Relaxed structures: Mn4Al11

In Mn4Al11, one Al atom in 22 (site 3 of 6) was replaced by Fe, Zn or Ge. All runs used one cell of 30 atoms, in which the atoms and the lattice relaxed.

Mn4Al11 (P-1), spin-polarized, relaxed in PBEsol:
{"group": "P-1", "cell": {"a": 4.985, "b": 5.002, "c": 8.695, "alpha": 105.27, "beta": 90.13, "gamma": 100.39}, "sites": [["Al", "1a", 0, 0, 0], ["Al", "2i", 0.0511, 0.1811, 0.3252], ["Al", "2i", 0.1551, 0.4688, 0.873], ["Al", "2i", 0.2003, 0.7314, 0.3679], ["Al", "2i", 0.4333, 0.6715, 0.6263], ["Al", "2i", 0.4938, 0.892, 0.1252], ["Mn", "2i", 0.2854, 0.1501, 0.5986], ["Mn", "2i", 0.3358, 0.3894, 0.1331]]}

Fe substituting for Al (site 3 of 6) in Mn4Al11 (P-1), 1 in 22, spin-polarized, relaxed in PBEsol:
30
Lattice="-4.0875 4.9239 0.0781 -5.8684 -4.9325 0.067 -0.7094 -2.6271 8.3517" pbc="T T T"
Al -4.999 0.004 0.106
Mn -3.614 -1.61 1.137
Al -2.449 0.83 1.078
Al -5.319 2.576 1.099
Al -6.162 -2.367 1.229
Mn -8.61 -1.616 1.23
Al -7.458 0.842 1.207
Al -5.623 -4.911 2.742
Al -4.773 -0.246 2.866
Al -2.294 -0.827 3.091
Al -3.798 2.251 3.129
Fe -4.524 -2.782 3.171
Al -7.339 -0.782 3.225
Mn -7.262 -3.297 3.453
Mn -6.231 1.616 3.455
Mn -3.491 0.7 5.039
Mn -4.394 -4.285 5.068
Al -3.365 -1.841 5.208
Al -6.93 -4.854 5.333
Al -8.337 -1.853 5.377
Al -6.053 0.087 5.372
Al -5.876 -2.52 5.66
Al -5.009 2.416 5.713
Al -3.28 -3.421 7.321
Mn -7.037 -1.02 7.334
Mn -2.052 -1.01 7.255
Al -4.434 -0.302 7.349
Al -5.361 -5.211 7.371
Al -8.208 -3.452 7.439
Al -4.807 2.279 8.401

Zn substituting for Al (site 3 of 6) in Mn4Al11 (P-1), 1 in 22, spin-polarized, relaxed in PBEsol:
30
Lattice="-4.0808 4.9138 0.0908 -5.8791 -4.9396 0.0904 -0.7439 -2.6305 8.3842" pbc="T T T"
Al -4.983 -0.003 0.112
Al -2.422 0.817 1.094
Al -5.314 2.589 1.142
Al -6.196 -2.35 1.193
Mn -3.616 -1.606 1.151
Al -7.402 0.818 1.212
Mn -8.616 -1.63 1.272
Al -5.69 -5.006 2.803
Al -4.802 -0.195 2.838
Al -2.346 -0.801 3.142
Zn -4.608 -2.759 3.155
Al -3.754 2.204 3.155
Al -7.365 -0.792 3.265
Mn -7.21 -3.306 3.506
Mn -6.207 1.618 3.49
Mn -4.477 -4.304 5.097
Mn -3.546 0.648 5.059
Al -3.365 -1.872 5.261
Al -6.981 -4.855 5.403
Al -8.339 -1.87 5.411
Al -6.099 0.081 5.404
Al -5.891 -2.526 5.764
Al -5 2.4 5.764
Mn -2.086 -1.02 7.292
Al -5.388 -5.226 7.41
Al -3.318 -3.44 7.359
Mn -7.063 -1.033 7.387
Al -4.478 -0.314 7.394
Al -8.273 -3.469 7.479
Al -6.621 -7.567 8.47

Ge substituting for Al (site 3 of 6) in Mn4Al11 (P-1), 1 in 22, spin-polarized, relaxed in PBEsol:
30
Lattice="-4.0892 4.9081 0.1175 -5.8882 -4.9309 0.0851 -0.7626 -2.5961 8.3624" pbc="T T T"
Al -4.981 -0.001 0.15
Al -6.24 -2.316 1.143
Al -2.394 0.82 1.089
Mn -3.658 -1.635 1.224
Al -7.394 0.777 1.179
Al -5.322 2.589 1.202
Mn -8.631 -1.626 1.272
Al -5.756 -5.132 2.813
Al -4.861 -0.166 2.898
Ge -4.63 -2.81 3.1
Al -2.392 -0.71 3.18
Al -3.648 2.108 3.152
Al -7.39 -0.773 3.265
Mn -7.035 -3.252 3.467
Mn -6.268 1.669 3.485
Mn -4.503 -4.247 5.044
Mn -3.644 0.658 5.091
Al -3.371 -1.825 5.283
Al -7.061 -4.744 5.399
Al -8.337 -1.857 5.39
Al -6.136 0.142 5.423
Al -5.006 2.472 5.734
Al -5.885 -2.471 5.797
Mn -2.102 -0.994 7.286
Al -5.419 -5.202 7.365
Al -8.334 -3.437 7.448
Al -3.342 -3.416 7.358
Mn -7.101 -1.004 7.398
Al -4.513 -0.287 7.389
Al -4.849 2.307 8.467
